Magnetic moments of K3VSi2O7 (Cmcm)

The starting structure is that of K3ScSi2O7 (P63/mmc), with Sc replaced by V.

VASP relaxed the atoms and the lattice in PBE+U, with PBE PAW potentials (O, Si, K_sv, V_pv), a 520 eV cutoff, Gaussian smearing of 0.05 eV, U = 3.25 eV on V d and 5×5×2 k-points along the computed cell's own vectors. r2SCAN was run once at that geometry, with no U, from the same starting spins. The spins are collinear and spin–orbit coupling is left out, so no moment has an orbital part. An atom's moment is the part within a sphere round it, so the atoms' moments needn't add up to the cell's. In a test, such moments on V to Ni lay typically 0.2 to 0.4 μB from measured ordered moments. In a test, a search of spin orders like the one below ended with antiparallel spins for three in four known antiferromagnets, and with parallel ones for seven in eight ferromagnets.

Computing times, on virtual CPUs of a shared Intel Xeon server
Method | k-points | Work | Runs | Total CPU time
PBE+U (VASP) | 5×5×2 | 1 cell of 26 atoms, relaxed | 15 | 20 h
r2SCAN (VASP) | 5×5×2 | 1 cell of 26 atoms, fixed geometry | 1 | 5.6 h
A total includes any relaxation, mostly from another method's geometry, and further runs for band edges, spin states, other properties or references, whose cells and meshes can differ.

The relaxed crystal lies within 0.1 Å of the higher symmetry P63/mmc. In a test of crystals so near a higher symmetry, about one in twenty had stopped over 1 meV per atom short of its minimum. The PBE+U formation energy is against the pure elements, each relaxed by the same method but with no U on V. It includes the fitted corrections of Wang et al. (2021) that the Materials Project uses: −0.687 eV for each O and −1.700 eV for each V. In a test on known compounds, such values lay typically 0.05 eV per atom from measured enthalpies, and over 0.18 in one case of ten. It doesn't show whether the crystal is stable against other compounds.

Property | Method and value
Net spin moment of the 26-atom cell | PBE+U gives 4.00 μB, r2SCAN gives 4.00 μB
Formation energy | PBE+U gives −2.736 eV/atom
Volume | PBE+U gives 14.28 Å³ per atom

In PBE+U the state given has parallel spins, and a gap at the computed k-points. Its spins started with sizes of 3 μB on V. The crystal was first relaxed from a start with parallel spins, and one other pattern of signs was then tried at that geometry. The first state was taken further. The other had antiparallel spins that cancel, and lay within 1 meV per atom of V of it, above or below. So small a difference leaves the true order open. While the symmetry was kept, the lowest of these states had partly filled d levels and no gap. So it was relaxed again with no symmetry, which lets the d orbitals fill otherwise. That lowered it by 38 meV per atom, and gave the structure and values here. The orders weren't compared again. Any distortions of under 0.02 Å were then averaged out. The crystal started in the space group P63/mmc and ended in Cmcm. That change may belong to this one state at 0 K, and need not be seen in a sample.

The crystal is orthorhombic (Cmcm). Its 26-atom cell in JSON:
{"lattice_angstrom": [[5.5986, 0.0092, 0.0], [-2.7913, 4.8531, 0.0], [0.0, 0.0, 13.6512]], "species": ["O", "O", "O", "O", "O", "O", "O", "O", "O", "O", "O", "O", "O", "O", "Si", "Si", "Si", "Si", "K", "K", "K", "K", "K", "K", "V", "V"], "fractional": [[0.1724, 0.8269, 0.9095], [0.173, 0.3448, 0.5909], [0.3449, 0.1729, 0.0909], [0.8264, 0.6544, 0.4081], [0.827, 0.1723, 0.4095], [0.827, 0.1723, 0.0895], [0.1724, 0.8269, 0.5895], [0.8264, 0.6544, 0.0909], [0.173, 0.3448, 0.9081], [0.3449, 0.1729, 0.4081], [0.6545, 0.8263, 0.5909], [0.6545, 0.8263, 0.9081], [0.3311, 0.6682, 0.7495], [0.6683, 0.331, 0.2495], [0.6662, 0.3331, 0.1266], [0.3332, 0.6661, 0.8724], [0.3332, 0.6661, 0.6266], [0.6662, 0.3331, 0.3724], [0.6672, 0.3321, 0.9053], [0.0006, 0.9987, 0.7495], [0.3322, 0.6671, 0.0937], [0.6672, 0.3321, 0.5937], [0.3322, 0.6671, 0.4053], [0.9988, 0.0006, 0.2495], [0.9997, 0.9996, 0.9995], [0.9997, 0.9996, 0.4995]]}

Spin moments in μB, in the same order of atoms:
PBE+U: 0.00 0.00 0.00 0.00 0.00 0.00 0.00 0.00 0.00 0.00 0.00 0.00 0.00 0.00 0.00 0.00 0.00 0.00 0.00 0.00 0.00 0.00 0.00 0.00 1.88 1.88
r2SCAN: −0.02 −0.01 −0.01 −0.01 −0.02 −0.02 −0.02 −0.01 −0.01 −0.01 −0.01 −0.01 0.00 0.00 0.00 0.00 0.00 0.00 0.00 0.00 0.00 0.00 0.00 0.00 1.90 1.90